Relaxed structures: MoB2

In MoB2, every Mo atom was replaced by Fe or W. Each began in the structure of MoB2, and the atoms and the lattice relaxed within its symmetry.

MoB2 (P6/mmm), relaxed in OFR2 (VASP):
{"group": "P6/mmm", "cell": {"a": 3.022, "c": 3.313}, "sites": [["B", "2d", "1/3", "2/3", 0.5], ["Mo", "1a", 0, 0, 0]]}

MoB2 (P6/mmm), relaxed in optB88-vdW (SIESTA):
{"group": "P6/mmm", "cell": {"a": 3.041, "c": 3.349}, "sites": [["B", "2d", "1/3", "2/3", 0.5], ["Mo", "1a", 0, 0, 0]]}

FeB2 (P6/mmm), spin-polarized, unstable to distortion according to a learned potential, relaxed in OFR2 (VASP):
{"group": "P6/mmm", "cell": {"a": 3.023, "c": 2.71}, "sites": [["B", "2d", "1/3", "2/3", 0.5], ["Fe", "1a", 0, 0, 0]]}

FeB2 (P6/mmm), spin-polarized, unstable to distortion according to a learned potential, relaxed in optB88-vdW (SIESTA):
{"group": "P6/mmm", "cell": {"a": 3.033, "c": 2.786}, "sites": [["B", "2d", "1/3", "2/3", 0.5], ["Fe", "1a", 0, 0, 0]]}

WB2 (P6/mmm), unstable to distortion according to a learned potential, relaxed in LDA (Quantum ESPRESSO):
{"group": "P6/mmm", "cell": {"a": 2.987, "c": 3.315}, "sites": [["B", "2d", "1/3", "2/3", 0.5], ["W", "1a", 0, 0, 0]]}

WB2 (P6/mmm), unstable to distortion according to a learned potential, relaxed in optB88-vdW (SIESTA):
{"group": "P6/mmm", "cell": {"a": 3.027, "c": 3.4}, "sites": [["B", "2d", "1/3", "2/3", 0.5], ["W", "1a", 0, 0, 0]]}

FeB2 (P6/mmm), held on the lattice of MoB2, spin-polarized, relaxed in PBEsol (VASP):
{"group": "P6/mmm", "cell": {"a": 3.019, "c": 3.285}, "sites": [["B", "2d", "1/3", "2/3", 0.5], ["Fe", "1a", 0, 0, 0]]}

FeB2 (P6/mmm), held on the lattice of MoB2, spin-polarized, relaxed in LDA (Quantum ESPRESSO):
{"group": "P6/mmm", "cell": {"a": 2.997, "c": 3.267}, "sites": [["B", "2d", "1/3", "2/3", 0.5], ["Fe", "1a", 0, 0, 0]]}

FeB2 (P6/mmm), held on the lattice of MoB2, spin-polarized, relaxed in r2SCAN (our DFT code):
{"group": "P6/mmm", "cell": {"a": 3.019, "c": 3.319}, "sites": [["B", "2d", "1/3", "2/3", 0.5], ["Fe", "1a", 0, 0, 0]]}

FeB2 (P6/mmm), held on the lattice of MoB2, spin-polarized, relaxed in OFR2 (VASP):
{"group": "P6/mmm", "cell": {"a": 3.022, "c": 3.313}, "sites": [["B", "2d", "1/3", "2/3", 0.5], ["Fe", "1a", 0, 0, 0]]}

FeB2 (P6/mmm), held on the lattice of MoB2, spin-polarized, relaxed in HSE06 (our DFT code) (doubtful):
{"group": "P6/mmm", "cell": {"a": 3.007, "c": 3.298}, "sites": [["B", "2d", "1/3", "2/3", 0.5], ["Fe", "1a", 0, 0, 0]]}

FeB2 (P6/mmm), held on the lattice of MoB2, spin-polarized, relaxed in optB88-vdW (SIESTA):
{"group": "P6/mmm", "cell": {"a": 3.041, "c": 3.349}, "sites": [["B", "2d", "1/3", "2/3", 0.5], ["Fe", "1a", 0, 0, 0]]}
